Relaxed structures: CsTl2NbTe4

Films of CsTl2NbTe4 with (001) faces were cut to different thicknesses. Each has the bulk's composition, and bare surfaces. Indices refer to the conventional cell of the ordered crystal (I-42m). The in-plane lattice was held at the bulk's, and all atoms relaxed.

CsTl2NbTe4 (I-42m), relaxed in r2SCAN+D3(BJ):
{"group": "I-42m", "cell": {"a": 8.302, "c": 9.102}, "sites": [["Cs", "2a", 0, 0, 0], ["Nb", "2b", 0, 0, 0.5], ["Te", "8i", 0.1866, 0.1866, 0.3428], ["Tl", "4c", 0, 0.5, 0]]}

The (001) surface of CsTl2NbTe4 (I-42m), 4.5 Å film, relaxed in HSE06:
8
Lattice="8.4018 0 0 0 8.4018 0 0 0 15.827" pbc="T T F"
Te 1.565 1.565 6.531
Te 6.837 6.837 6.531
Nb 0 0 7.913
Tl 4.201 0 7.913
Tl 0 4.201 7.913
Cs 4.201 4.201 7.913
Te 6.837 1.565 9.296
Te 1.565 6.837 9.296

The (001) surface of CsTl2NbTe4 (I-42m), 4.5 Å film, relaxed in PBEsol:
8
Lattice="8.1986 0 0 0 8.1986 0 0 0 15.827" pbc="T T F"
Te 1.564 1.564 6.536
Te 6.635 6.635 6.536
Nb 0 0 7.913
Tl 4.099 0 7.913
Tl 0 4.099 7.913
Cs 4.099 4.099 7.913
Te 6.635 1.564 9.291
Te 1.564 6.635 9.291

The (001) surface of CsTl2NbTe4 (I-42m), 4.5 Å film, relaxed in r2SCAN:
8
Lattice="8.382 0 0 0 8.382 0 0 0 15.827" pbc="T T F"
Te 1.571 1.571 6.519
Te 6.811 6.811 6.519
Nb 0 0 7.913
Tl 4.191 0 7.913
Tl 0 4.191 7.913
Cs 4.191 4.191 7.913
Te 6.811 1.571 9.308
Te 1.571 6.811 9.308

The (001) surface of CsTl2NbTe4 (I-42m), 4.5 Å film, relaxed in r2SCAN+D3(BJ):
8
Lattice="8.3013 0 0 0 8.3013 0 0 0 15.827" pbc="T T F"
Te 1.562 1.562 6.504
Te 6.74 6.74 6.504
Nb 0 0 7.913
Tl 4.151 0 7.913
Tl 0 4.151 7.913
Cs 4.151 4.151 7.913
Te 6.74 1.562 9.323
Te 1.562 6.74 9.323

The (001) surface of CsTl2NbTe4 (I-42m), 9.0 Å film, relaxed in r2SCAN+D3(BJ):
16
Lattice="8.3013 0 0 0 8.3013 0 0 0 20.3317" pbc="T T F"
Te 1.543 1.543 6.558
Te 6.759 6.759 6.558
Cs 4.151 4.151 7.694
Nb 0 0 7.978
Tl 4.151 0 8.123
Tl 0 4.151 8.123
Te 6.753 1.548 9.435
Te 1.548 6.753 9.435
Te 2.603 2.603 10.896
Te 5.699 5.699 10.896
Tl 4.151 0 12.209
Tl 0 4.151 12.209
Nb 4.151 4.151 12.354
Cs 0 0 12.638
Te 5.693 2.608 13.773
Te 2.608 5.693 13.773

The (001) surface of CsTl2NbTe4 (I-42m), 13.5 Å film, relaxed in HSE06:
24
Lattice="8.4018 0 0 0 8.4018 0 0 0 24.8364" pbc="T T F"
Te 1.554 1.554 6.381
Te 6.848 6.848 6.381
Cs 4.201 4.201 7.73
Nb 0 0 7.764
Tl 4.201 0 7.872
Tl 0 4.201 7.872
Te 6.851 1.551 9.192
Te 1.551 6.851 9.192
Te 2.662 2.662 10.985
Te 5.739 5.739 10.985
Cs 0 0 12.418
Tl 4.201 0 12.418
Tl 0 4.201 12.418
Nb 4.201 4.201 12.418
Te 5.739 2.662 13.851
Te 2.662 5.739 13.851
Te 1.551 1.551 15.645
Te 6.851 6.851 15.645
Tl 4.201 0 16.965
Tl 0 4.201 16.965
Nb 0 0 17.073
Cs 4.201 4.201 17.107
Te 6.848 1.554 18.456
Te 1.554 6.848 18.456

The (001) surface of CsTl2NbTe4 (I-42m), 13.5 Å film, relaxed in PBEsol:
24
Lattice="8.1986 0 0 0 8.1986 0 0 0 24.8364" pbc="T T F"
Te 1.554 1.554 6.613
Te 6.644 6.644 6.613
Cs 4.099 4.099 7.833
Nb 0 0 7.986
Tl 4.099 0 8.122
Tl 0 4.099 8.122
Te 6.641 1.557 9.399
Te 1.557 6.641 9.399
Te 2.561 2.561 10.983
Te 5.638 5.638 10.983
Cs 0 0 12.418
Tl 4.099 0 12.418
Tl 0 4.099 12.418
Nb 4.099 4.099 12.418
Te 5.638 2.561 13.853
Te 2.561 5.638 13.853
Te 1.557 1.557 15.437
Te 6.641 6.641 15.437
Tl 4.099 0 16.714
Tl 0 4.099 16.714
Nb 0 0 16.85
Cs 4.099 4.099 17.003
Te 6.644 1.554 18.224
Te 1.554 6.644 18.224

The (001) surface of CsTl2NbTe4 (I-42m), 13.5 Å film, relaxed in r2SCAN:
24
Lattice="8.382 0 0 0 8.382 0 0 0 24.8364" pbc="T T F"
Te 1.559 1.559 6.443
Te 6.823 6.823 6.443
Cs 4.191 4.191 7.711
Nb 0 0 7.835
Tl 4.191 0 7.979
Tl 0 4.191 7.979
Te 6.822 1.56 9.273
Te 1.56 6.822 9.273
Te 2.648 2.648 10.967
Te 5.734 5.734 10.967
Cs 0 0 12.418
Tl 4.191 0 12.418
Tl 0 4.191 12.418
Nb 4.191 4.191 12.418
Te 5.734 2.648 13.869
Te 2.648 5.734 13.869
Te 1.56 1.56 15.563
Te 6.822 6.822 15.563
Tl 4.191 0 16.857
Tl 0 4.191 16.857
Nb 0 0 17.001
Cs 4.191 4.191 17.125
Te 6.823 1.559 18.394
Te 1.559 6.823 18.394

The (001) surface of CsTl2NbTe4 (I-42m), 13.5 Å film, relaxed in r2SCAN+D3(BJ):
24
Lattice="8.3013 0 0 0 8.3013 0 0 0 24.8364" pbc="T T F"
Te 1.551 1.551 6.509
Te 6.751 6.751 6.509
Cs 4.151 4.151 7.732
Nb 0 0 7.912
Tl 4.151 0 8.065
Tl 0 4.151 8.065
Te 6.744 1.558 9.351
Te 1.558 6.744 9.351
Te 2.612 2.612 10.963
Te 5.689 5.689 10.963
Cs 0 0 12.418
Tl 4.151 0 12.418
Tl 0 4.151 12.418
Nb 4.151 4.151 12.418
Te 5.689 2.612 13.873
Te 2.612 5.689 13.873
Te 1.558 1.558 15.485
Te 6.744 6.744 15.485
Tl 4.151 0 16.772
Tl 0 4.151 16.772
Nb 0 0 16.925
Cs 4.151 4.151 17.104
Te 6.751 1.551 18.327
Te 1.551 6.751 18.327

The (001) surface of CsTl2NbTe4 (I-42m), 18.0 Å film, relaxed in HSE06:
32
Lattice="8.4018 0 0 0 8.4018 0 0 0 29.3411" pbc="T T F"
Te 1.551 1.551 6.346
Te 6.851 6.851 6.346
Cs 4.201 4.201 7.619
Nb 0 0 7.731
Tl 4.201 0 7.851
Tl 0 4.201 7.851
Te 6.851 1.55 9.161
Te 1.55 6.851 9.161
Te 2.661 2.661 10.864
Te 5.741 5.741 10.864
Tl 4.201 0 12.276
Tl 0 4.201 12.276
Nb 4.201 4.201 12.294
Cs 0 0 12.385
Te 5.742 2.66 13.718
Te 2.66 5.742 13.718
Te 1.541 1.541 15.623
Te 6.861 6.861 15.623
Nb 0 0 17.047
Cs 4.201 4.201 16.957
Tl 4.201 0 17.065
Tl 0 4.201 17.065
Te 6.862 1.54 18.477
Te 1.54 6.862 18.477
Te 2.65 2.65 20.18
Te 5.751 5.751 20.18
Tl 4.201 0 21.49
Tl 0 4.201 21.49
Nb 4.201 4.201 21.61
Cs 0 0 21.722
Te 5.752 2.65 22.995
Te 2.65 5.752 22.995

The (001) surface of CsTl2NbTe4 (I-42m), 18.0 Å film, relaxed in PBEsol:
32
Lattice="8.1986 0 0 0 8.1986 0 0 0 29.3411" pbc="T T F"
Te 1.55 1.55 6.626
Te 6.648 6.648 6.626
Cs 4.099 4.099 7.792
Nb 0 0 8.007
Tl 4.099 0 8.143
Tl 0 4.099 8.143
Te 6.644 1.555 9.425
Te 1.555 6.644 9.425
Te 2.556 2.556 10.93
Te 5.643 5.643 10.93
Tl 4.099 0 12.338
Tl 0 4.099 12.338
Nb 4.099 4.099 12.355
Cs 0 0 12.481
Te 5.643 2.556 13.775
Te 2.556 5.643 13.775
Te 1.543 1.543 15.566
Te 6.655 6.655 15.566
Cs 4.099 4.099 16.86
Nb 0 0 16.986
Tl 4.099 0 17.003
Tl 0 4.099 17.003
Te 6.655 1.544 18.411
Te 1.544 6.655 18.411
Te 2.544 2.544 19.916
Te 5.654 5.654 19.916
Tl 4.099 0 21.198
Tl 0 4.099 21.198
Nb 4.099 4.099 21.334
Cs 0 0 21.549
Te 5.65 2.549 22.715
Te 2.549 5.65 22.715

The (001) surface of CsTl2NbTe4 (I-42m), 18.0 Å film, relaxed in r2SCAN:
32
Lattice="8.382 0 0 0 8.382 0 0 0 29.3411" pbc="T T F"
Te 1.557 1.557 6.386
Te 6.825 6.825 6.386
Cs 4.191 4.191 7.618
Nb 0 0 7.783
Tl 4.191 0 7.927
Tl 0 4.191 7.927
Te 6.823 1.559 9.223
Te 1.559 6.823 9.223
Te 2.644 2.644 10.867
Te 5.738 5.738 10.867
Tl 4.191 0 12.3
Tl 0 4.191 12.3
Nb 4.191 4.191 12.311
Cs 0 0 12.395
Te 5.739 2.643 13.75
Te 2.643 5.739 13.75
Te 1.548 1.548 15.591
Te 6.834 6.834 15.591
Cs 4.191 4.191 16.946
Nb 0 0 17.03
Tl 4.191 0 17.042
Tl 0 4.191 17.042
Te 6.835 1.547 18.474
Te 1.547 6.835 18.474
Te 2.632 2.632 20.118
Te 5.75 5.75 20.118
Tl 4.191 0 21.414
Tl 0 4.191 21.414
Nb 4.191 4.191 21.558
Cs 0 0 21.723
Te 5.748 2.634 22.955
Te 2.634 5.748 22.955

The (001) surface of CsTl2NbTe4 (I-42m), 18.0 Å film, relaxed in r2SCAN+D3(BJ):
32
Lattice="8.3013 0 0 0 8.3013 0 0 0 29.3411" pbc="T T F"
Te 1.549 1.549 6.493
Te 6.753 6.753 6.493
Cs 4.151 4.151 7.684
Nb 0 0 7.899
Tl 4.151 0 8.052
Tl 0 4.151 8.052
Te 6.745 1.556 9.342
Te 1.556 6.745 9.342
Te 2.607 2.607 10.909
Te 5.694 5.694 10.909
Cs 0 0 12.434
Tl 4.151 0 12.352
Tl 0 4.151 12.352
Nb 4.151 4.151 12.353
Te 5.696 2.605 13.793
Te 2.605 5.696 13.793
Te 1.545 1.545 15.548
Te 6.756 6.756 15.548
Cs 4.151 4.151 16.907
Nb 0 0 16.988
Tl 4.151 0 16.989
Tl 0 4.151 16.989
Te 6.758 1.543 18.432
Te 1.543 6.758 18.432
Te 2.595 2.595 19.999
Te 5.707 5.707 19.999
Tl 4.151 0 21.289
Tl 0 4.151 21.289
Nb 4.151 4.151 21.442
Cs 0 0 21.657
Te 5.699 2.602 22.848
Te 2.602 5.699 22.848
